Relaxed structures: PtNi4

Films of PtNi4 with (110) faces were cut to different thicknesses. Each has the bulk's composition, and bare surfaces. Indices refer to the conventional cell of the ordered crystal (I4/m). On the cubic axes of the simpler crystal in which Ni and Pt aren't told apart, (110) is of the type {210}. The in-plane lattice was held at the bulk's, and all atoms relaxed.

The (110) surface of PtNi4 (I4/m), 4.0 Å film, spin-polarized, relaxed in r2SCAN:
5
Lattice="4.3998 -0.0027 0 -1.471 3.286 0 0 0 16.2062" pbc="T T F"
Ni 0.836 0.374 6.642
Ni 1.467 2.629 7.322
Pt -0.735 1.643 8.103
Ni 1.462 0.654 8.885
Ni 2.092 2.909 9.564

The (110) surface of PtNi4 (I4/m), 4.0 Å film, spin-polarized, relaxed in PBEsol:
5
Lattice="4.3758 -0.0001 0 -1.461 3.2638 0 0 0 16.2062" pbc="T T F"
Ni 0.799 0.357 6.627
Ni 1.45 2.608 7.323
Pt -0.731 1.632 8.103
Ni 1.464 0.656 8.883
Ni 2.116 2.906 9.579

The (110) surface of PtNi4 (I4/m), 8.0 Å film, spin-polarized, relaxed in r2SCAN:
10
Lattice="4.3998 -0.0027 0 -1.471 3.286 0 0 0 20.2002" pbc="T T F"
Ni 0.819 0.367 6.605
Ni 1.445 2.619 7.353
Pt 3.641 1.63 8.014
Ni 1.483 0.664 8.96
Ni 2.188 2.952 9.744
Ni 0.006 1.975 10.456
Ni 2.181 0.976 11.24
Pt 0.024 0.011 12.186
Ni 0.748 2.307 12.847
Ni 2.845 1.274 13.595

The (110) surface of PtNi4 (I4/m), 8.0 Å film, spin-polarized, relaxed in PBEsol:
10
Lattice="4.3758 -0.0001 0 -1.461 3.2638 0 0 0 20.2002" pbc="T T F"
Ni 0.844 0.378 6.647
Ni 1.448 2.607 7.383
Pt 3.623 1.622 8.035
Ni 1.471 0.658 8.96
Ni 2.18 2.935 9.738
Ni 0.004 1.961 10.462
Ni 2.174 0.973 11.24
Pt 0.022 0.01 12.165
Ni 0.737 2.289 12.817
Ni 2.801 1.254 13.553
